Relaxed structures: ScTaGaAl

The outermost plane of Al on both faces of a (110) film of ScTaGaAl was replaced by Zn, Ge or In. The film has 12 atoms in its cell. They relaxed, at the in-plane lattice that an earlier step gave it.

A (110) film of ScTaGaAl, about 7 Å thick (on the ordered crystal's own axes), relaxed in PBEsol (VASP):
12
Lattice="5.8449 0 0 0 4.9595 0 0 0 17.7121" pbc="T T F"
Sc 1.439 0.898 6.283
Al 3.063 3.337 6.385
Ga 5.738 3.335 6.391
Ta 4.386 0.904 6.821
Ga 0.136 1.549 8.856
Al 2.809 1.549 8.856
Sc 1.43 4.028 8.856
Ta 4.364 4.028 8.856
Ta 4.386 2.193 10.891
Al 3.063 4.72 11.327
Ga 5.738 4.722 11.321
Sc 1.439 2.199 11.429

A (110) film of ScTaGaAl, about 7 Å thick (on the ordered crystal's own axes), with Zn for the outermost Al, relaxed in PBEsol (VASP):
12
Lattice="5.8449 0 0 0 4.9595 0 0 0 18.1426" pbc="T T F"
Sc 1.451 0.909 6.507
Ga 5.679 3.344 6.574
Zn 3.018 3.319 6.732
Ta 4.437 0.889 7.039
Ga 0.155 1.549 9.071
Al 2.836 1.549 9.071
Sc 1.445 4.028 9.071
Ta 4.386 4.028 9.071
Ta 4.437 2.208 11.104
Zn 3.018 4.738 11.411
Sc 1.451 2.188 11.635
Ga 5.679 4.713 11.569

A (110) film of ScTaGaAl, about 7 Å thick (on the ordered crystal's own axes), with Ge for the outermost Al, relaxed in PBEsol (VASP):
12
Lattice="5.8449 0 0 0 4.9595 0 0 0 18.1426" pbc="T T F"
Sc 1.476 0.964 6.495
Ga 5.688 3.419 6.522
Ge 3.038 3.387 6.669
Ta 4.447 0.943 7.031
Ga 0.149 1.549 9.071
Al 2.822 1.549 9.071
Sc 1.389 4.028 9.071
Ta 4.334 4.028 9.071
Ta 4.447 2.154 11.111
Ge 3.038 4.67 11.474
Sc 1.476 2.133 11.647
Ga 5.688 4.638 11.621

A (110) film of ScTaGaAl, about 7 Å thick (on the ordered crystal's own axes), with In for the outermost Al, relaxed in PBEsol (VASP):
12
Lattice="5.8449 0 0 0 4.9595 0 0 0 18.1426" pbc="T T F"
In 3.018 3.42 6.312
Sc 1.415 0.956 6.491
Ga 5.744 3.397 6.595
Ta 4.41 0.964 7.058
Ga 0.167 1.549 9.071
Al 2.811 1.549 9.071
Sc 1.449 4.028 9.071
Ta 4.391 4.028 9.071
Ta 4.41 2.133 11.084
Ga 5.744 4.659 11.547
Sc 1.415 2.141 11.652
In 3.018 4.636 11.831
